Al4SSe5 (C2/m)

This crystal was built from Sc4SSe5 (C2/m) by replacing Sc by Al.

VASP relaxed the cell in r2SCAN, with PBE PAW potentials (Al, S, Se), a 450 eV cutoff, Gaussian smearing of 0.1 eV. That geometry also served for the hybrid HSE06 (VASP). A copy was also relaxed with PBEsol (VASP) and the machine-learned potential PET-OMAD-S.

Computing times, on virtual CPUs of a shared Intel Xeon server
Method | k-points | One run
r2SCAN (VASP) | 9×5×9 | 2.9 min on 4 CPUs
PBEsol (VASP) | 9×5×9 | 2.3 min on 2 CPUs
HSE06 (VASP) | 8×6×8 | 24 min on 16 CPUs
PET-OMAD-S | n/a | under 1 s on 1 CPU
One run is the wall time to compute the 10-atom cell from scratch, at fixed geometry with those k-points, plus any analysis of its bands, orbitals and charges, which differs between methods. HSE06 (VASP) takes its exact exchange from every second k-point along each axis.

A machine-learned potential finds that this structure, once disturbed, distorts and gains at least 99 meV per atom. The formation energy's elemental references include the S8 molecule.

{"space_group": "C2/m (No. 12)", "abc_angstrom": [15.664, 3.637, 7.495], "angles": [90, 104.78, 90], "sites": [["S", "2c", 0, 0, 0.5], ["Al", "4i", 0.1667, 0, 0.6079], ["Al", "4i", 0.4968, 0, 0.2376], ["Se", "2a", 0, 0, 0], ["Se", "4i", 0.3391, 0, 0.6342], ["Se", "4i", 0.3372, 0, 0.1687]]}

At 0 K, PET-OMAD-S finds it unstable, with imaginary vibration at the zone centre (down to 80i cm⁻¹).

Property | Method and value
Band gap (eV) | r2SCAN gives 0.59, HSE06 gives 0.95, PBEsol gives 0.09
Formation energy (eV/atom) | r2SCAN gives −0.877, PBEsol gives −0.768, PET-OMAD-S gives −0.768
Volume per atom (Å³) | r2SCAN gives 20.64, PBEsol gives 20.28, PET-OMAD-S gives 20.28
Bulk modulus (GPa) | PET-OMAD-S gives 55
Harmonic-mean electron mass (m_e) | r2SCAN gives 0.230
Harmonic-mean hole mass (m_e) | r2SCAN gives 0.81

In r2SCAN the gap is indirect; the valence edge is mainly Se p.